Relaxed structures: MgCdZnSe3

One point defect at a time was put into MgCdZnSe3: Se-on-Mg antisite; Zn vacancy; Se vacancy (next to 2 Cd, 1 Mg and 1 Zn). The perfect cell has 36 atoms. Its lattice was held, and the atoms relaxed.

A neutral Se-on-Mg antisite in MgCdZnSe3 (Cm), 36-atom cell, relaxed in r2SCAN:
36
Lattice="4.4089 -6.2529 5.3588 -4.4089 -6.2529 -5.3588 5.0527 0 -10.7291" pbc="T T T"
Se 1.663 -6.253 -13.665
Zn 1.287 -8.391 -12.415
Zn 1.287 -4.115 -12.415
Cd -1.843 -6.253 -10.673
Se 2.493 -8.343 -10.302
Se 2.493 -4.163 -10.302
Mg 1.875 -6.253 -8.978
Mg 1.903 -10.415 -8.933
Mg 1.903 -2.09 -8.933
Se 6.316 -8.343 -8.31
Se -0.611 -6.253 -8.34
Se 6.316 -4.162 -8.31
Zn 5.705 -6.253 -7.12
Se 3.271 -6.253 -6.825
Se 3.262 -10.403 -6.749
Se 3.262 -2.103 -6.749
Cd 2.628 -8.285 -5.294
Cd 2.628 -4.221 -5.294
Se -0.054 -8.42 -5.088
Se -0.054 -4.086 -5.088
Se 6.829 -6.253 -4.953
Se -1.142 -6.253 -4.293
Mg -0.656 -2.088 -3.525
Se 3.815 -8.288 -2.964
Se 3.815 -4.218 -2.964
Zn 3.137 -10.39 -1.874
Zn 3.137 -2.116 -1.874
Zn 3.125 -6.253 -1.645
Se 0.762 -6.253 -1.452
Se 0.746 -10.387 -1.402
Se 0.746 -2.119 -1.402
Cd 0.092 -8.239 0.035
Cd 0.092 -4.267 0.035
Se 4.368 -6.253 0.468
Mg 3.753 -4.165 1.834
Cd 4.397 -6.253 5.321

A neutral Se-on-Mg antisite in MgCdZnSe3 (Cm), 36-atom cell, relaxed in PBEsol:
36
Lattice="4.3851 -6.2203 5.3297 -4.3851 -6.2203 -5.3297 5.0267 0 -10.672" pbc="T T T"
Se 1.646 -6.22 -13.594
Zn 1.281 -8.344 -12.35
Zn 1.281 -4.097 -12.35
Cd -1.837 -6.22 -10.612
Se 2.5 -8.3 -10.26
Se 2.5 -4.141 -10.26
Mg 1.895 -10.36 -8.884
Mg 1.862 -6.22 -8.936
Mg 1.895 -2.081 -8.884
Se 6.268 -8.298 -8.27
Se -0.621 -6.22 -8.294
Se 6.268 -4.142 -8.27
Zn 5.672 -6.22 -7.084
Se 3.254 -6.22 -6.779
Se 3.247 -10.35 -6.696
Se 3.247 -2.09 -6.696
Cd 2.62 -8.241 -5.262
Cd 2.62 -4.2 -5.262
Se -0.042 -8.364 -5.069
Se -0.042 -4.076 -5.069
Se 6.804 -6.22 -4.939
Se -1.136 -6.22 -4.268
Mg -0.651 -10.358 -3.5
Mg -0.651 -2.083 -3.5
Se 3.784 -8.241 -2.941
Se 3.784 -4.2 -2.941
Zn 3.12 -10.337 -1.863
Zn 3.12 -2.104 -1.863
Zn 3.093 -6.22 -1.634
Se 0.732 -6.22 -1.484
Se 0.747 -10.329 -1.374
Se 0.747 -2.111 -1.374
Cd 0.104 -8.183 0.031
Cd 0.104 -4.258 0.031
Se 4.345 -6.22 0.455
Cd 4.378 -6.22 5.294

A neutral Zn vacancy in MgCdZnSe3 (Cm), 36-atom cell, spin-polarized, relaxed in r2SCAN:
35
Lattice="4.4089 -6.2529 5.3588 -4.4089 -6.2529 -5.3588 5.0527 0 -10.7291" pbc="T T T"
Cd 0.656 -6.261 -16.021
Se 1.898 -6.357 -13.71
Cd 5.065 -8.329 -10.662
Cd -1.827 -6.21 -10.741
Cd 5.002 -4.169 -10.711
Se 2.398 -4.169 -10.422
Se 2.425 -8.351 -10.329
Mg 1.858 -6.225 -9.004
Mg 1.916 -10.421 -8.908
Se 6.307 -8.233 -8.351
Se -0.643 -6.252 -8.355
Se 6.294 -4.169 -8.378
Zn -1.239 -8.334 -7.134
Zn 5.671 -6.228 -7.138
Zn 5.67 -2.109 -7.138
Se 3.396 -10.421 -6.806
Se 3.238 -6.233 -6.809
Se 3.238 -2.104 -6.809
Cd 2.582 -8.38 -5.382
Cd 2.527 -4.169 -5.317
Se -0.061 -8.341 -4.977
Se 6.834 -6.239 -4.97
Se -0.108 -4.169 -4.962
Mg 6.267 -8.365 -3.646
Mg -0.661 -6.26 -3.58
Se 3.765 -8.338 -2.996
Se 3.789 -4.169 -2.978
Zn 3.145 -10.421 -1.779
Zn 3.17 -6.256 -1.775
Se 0.715 -10.421 -1.41
Se 0.744 -6.248 -1.422
Se 0.744 -2.089 -1.422
Se 4.348 -6.249 0.381
Mg 3.747 -8.33 1.779
Mg 3.762 -4.169 1.766

A neutral Zn vacancy in MgCdZnSe3 (Cm), 36-atom cell, spin-polarized, relaxed in PBEsol:
35
Lattice="4.3851 -6.2203 5.3297 -4.3851 -6.2203 -5.3297 5.0267 0 -10.672" pbc="T T T"
Cd 0.669 -6.233 -15.905
Se 1.846 -6.251 -13.584
Cd 5.054 -8.281 -10.575
Cd 4.951 -4.147 -10.636
Se 2.362 -4.147 -10.463
Se 2.427 -8.309 -10.282
Mg 1.866 -6.162 -8.978
Mg 1.866 -2.131 -8.978
Mg 1.92 -10.367 -8.831
Se 6.231 -8.263 -8.255
Se -0.649 -6.216 -8.322
Se 6.247 -4.147 -8.332
Zn -1.237 -8.288 -7.101
Zn 5.651 -6.213 -7.115
Zn 5.651 -2.081 -7.115
Se 3.467 -10.367 -6.777
Se 3.228 -6.204 -6.762
Se 3.228 -2.09 -6.762
Cd 2.574 -12.371 -5.375
Cd 2.574 -8.364 -5.375
Cd 2.512 -4.147 -5.291
Se -0.046 -8.294 -4.967
Se 6.812 -6.205 -4.953
Se -0.102 -4.147 -4.94
Mg -0.694 -6.233 -3.551
Se 3.736 -8.298 -2.992
Se 3.756 -4.147 -2.967
Zn 3.126 -10.367 -1.773
Zn 3.148 -6.226 -1.771
Se 0.713 -10.367 -1.378
Se 0.737 -6.215 -1.395
Se 0.737 -2.079 -1.395
Se 4.339 -6.22 0.363
Mg 3.691 -8.281 1.779
Mg 3.742 -4.147 1.756

A neutral Se vacancy (next to 2 Cd, 1 Mg and 1 Zn) in MgCdZnSe3 (Cm), 36-atom cell, relaxed in r2SCAN:
35
Lattice="4.4089 -6.2529 5.3588 -4.4089 -6.2529 -5.3588 5.0527 0 -10.7291" pbc="T T T"
Se 1.91 -6.281 -13.687
Zn 1.813 -4.169 -12.536
Cd 5.053 -12.47 -10.707
Cd 5.053 -8.372 -10.707
Cd 5.112 -4.169 -10.65
Se 2.433 -8.384 -10.225
Se 2.452 -4.169 -10.233
Mg 1.827 -6.288 -8.866
Se -0.712 -6.217 -8.48
Se 6.319 -8.309 -8.328
Se 6.271 -4.169 -8.269
Zn -1.279 -8.276 -7.175
Zn -1.229 -4.169 -7.194
Zn 5.61 -6.236 -7.029
Zn 5.61 -2.101 -7.029
Se 3.203 -6.436 -6.69
Se 3.203 -1.901 -6.69
Cd 2.607 -11.86 -5.637
Cd 2.607 -8.983 -5.637
Cd 2.542 -4.169 -5.385
Se -0.054 -8.36 -5.046
Se -0.104 -4.169 -4.993
Se 6.842 -6.206 -4.866
Mg -0.601 -6.299 -3.647
Mg 6.236 -8.302 -3.507
Mg 6.218 -4.169 -3.421
Se 3.697 -8.373 -3.122
Se 3.71 -4.169 -2.989
Zn 3.13 -6.314 -1.816
Se 0.72 -10.421 -1.464
Se 0.695 -6.262 -1.413
Se 0.695 -2.075 -1.413
Se 4.354 -6.23 0.313
Mg 3.808 -8.291 1.711
Mg 3.716 -4.169 1.709

A neutral Se vacancy (next to 2 Cd, 1 Mg and 1 Zn) in MgCdZnSe3 (Cm), 36-atom cell, relaxed in PBEsol:
35
Lattice="4.3851 -6.2203 5.3297 -4.3851 -6.2203 -5.3297 5.0267 0 -10.672" pbc="T T T"
Se 1.89 -6.259 -13.616
Zn 1.793 -4.147 -12.477
Cd 5.019 -12.404 -10.645
Cd 5.019 -8.33 -10.645
Cd 5.08 -4.147 -10.595
Se 2.425 -8.36 -10.166
Se 2.445 -4.147 -10.185
Mg 1.818 -6.261 -8.82
Mg 1.845 -10.367 -8.631
Se -0.728 -6.18 -8.452
Se 6.275 -8.255 -8.286
Se 6.227 -4.147 -8.228
Zn -1.279 -8.239 -7.153
Zn 5.584 -6.199 -6.984
Zn 5.584 -2.095 -6.984
Se 3.189 -6.41 -6.639
Se 3.189 -1.884 -6.639
Cd 2.593 -11.806 -5.607
Cd 2.593 -8.928 -5.607
Cd 2.539 -4.147 -5.361
Se -0.036 -8.317 -5.047
Se -0.089 -4.147 -4.985
Se 6.81 -6.154 -4.837
Mg -0.598 -6.267 -3.631
Mg 6.203 -8.253 -3.49
Se 3.658 -8.334 -3.122
Se 3.689 -4.147 -2.982
Zn 3.159 -10.367 -1.83
Zn 3.106 -6.275 -1.824
Se 0.717 -10.367 -1.446
Se 0.692 -6.231 -1.393
Se 0.692 -2.062 -1.393
Se 4.349 -6.197 0.283
Mg 3.787 -8.247 1.699
Mg 3.695 -4.147 1.69
